Relaxed structures: MnNbSi2

In MnNbSi2, every Si atom was replaced by Ga, Ge or Sn. Each began in the structure of MnNbSi2, and the atoms and the lattice relaxed within its symmetry.

MnNbGa2 (P21), held on the lattice of MnNbSi2, spin-polarized, relaxed in PBEsol:
{"group": "P2_1", "cell": {"a": 4.751, "b": 4.806, "c": 4.771, "beta": 91.9}, "sites": [["Ga", "2a", 0.1417, 0.3618, 0.3816], ["Ga", "2a", 0.2793, 0.6363, 0.8969], ["Mn", "2a", 0.1991, 0.1368, 0.8867], ["Nb", "2a", 0.3598, 0.8651, 0.3854]]}
